Relaxed structures: SrBi

Hydrostatic pressure was applied to SrBi. The atoms and the lattice relaxed at each pressure.

SrBi (Cmcm), at 1.5 GPa, relaxed in PBEsol (VASP):
{"group": "Cmcm", "cell": {"a": 4.743, "b": 12.348, "c": 4.682}, "sites": [["Bi", "4c", 0, 0.4021, 0.75], ["Sr", "4c", 0, 0.1294, 0.75]]}

SrBi (Cmcm), at 3 GPa, relaxed in PBEsol (VASP):
{"group": "Cmcm", "cell": {"a": 4.7, "b": 12.174, "c": 4.618}, "sites": [["Bi", "4c", 0, 0.4011, 0.75], ["Sr", "4c", 0, 0.1292, 0.75]]}

SrBi (Cmcm), at 6 GPa, relaxed in PBEsol (VASP):
{"group": "Cmcm", "cell": {"a": 4.635, "b": 11.892, "c": 4.51}, "sites": [["Bi", "4c", 0, 0.3997, 0.75], ["Sr", "4c", 0, 0.1287, 0.75]]}
